Y2Zr2S7 (Fd-3m)

This crystal was built from La2Zr2O7 (Fd-3m) by replacing O by S, then replacing La by Y.

VASP relaxed the cell in r2SCAN, with PBE PAW potentials (S, Y_sv, Zr_sv), a 500 eV cutoff, Gaussian smearing of 0.02 eV. That geometry also served for the hybrid HSE06 (VASP).

Computing times, on virtual CPUs of a shared Intel Xeon server
Method | k-points | One run
r2SCAN (VASP) | 3×3×3 | 6.3 min on 2 CPUs
MS0 (VASP) | 3×3×3 | 6.5 min on 8 CPUs
HSE06 (VASP) | 2×2×2 | 12 min on 16 CPUs
CAM-B3LYP (VASP) | 2×2×2 | 13 min on 16 CPUs
One run is the wall time to compute the 22-atom cell from scratch, at fixed geometry with those k-points, plus any analysis of its bands, orbitals and charges, which differs between methods.

A machine-learned potential finds that this structure, once disturbed, distorts and gains at least 18 meV per atom. The formation energy's elemental references include the S8 molecule.

Band gap (eV): r2SCAN gives 1.14, HSE06 gives 1.68
Formation energy (eV/atom): r2SCAN gives −1.916
Volume per atom (Å³): r2SCAN gives 23.53
Bulk modulus (GPa): r2SCAN gives 83

In r2SCAN the valence edge is mainly S p; the conduction edge is mainly Zr d. CAM-B3LYP typically makes a semiconductor's gap 2.5 eV too wide. The hybrid CAM-B3LYP in the program VASP disagrees on the band gap, giving 4.44 eV. PBEsol in the program VASP disagrees on the band gap, giving 0.60 eV. mBJ in the program VASP has no result, as it failed a test of convergence.

At 0 K, PBEsol in the program VASP finds it unstable, with imaginary vibration at the zone centre (down to 79i cm⁻¹).

The crystal is cubic (Fd-3m). Its primitive cell in extended XYZ format, in Å:
22
Lattice="0 6.3732 6.3732 6.3732 0 6.3732 6.3732 6.3732 0" pbc="T T T"
S 9.56 9.56 9.56
S 6.373 6.373 6.373
S 0.423 3.187 3.187
S 2.764 6.373 6.373
S 6.373 9.982 6.373
S 3.187 5.95 3.187
S 5.95 3.187 3.187
S 9.982 6.373 6.373
S 6.373 2.764 6.373
S 3.187 0.423 3.187
S 6.373 6.373 9.982
S 3.187 3.187 5.95
S 6.373 6.373 2.764
S 3.187 3.187 0.423
Zr 1.593 1.593 1.593
Zr 1.593 4.78 4.78
Zr 4.78 4.78 1.593
Zr 4.78 1.593 4.78
Y 7.966 7.966 7.966
Y 7.966 4.78 4.78
Y 4.78 4.78 7.966
Y 4.78 7.966 4.78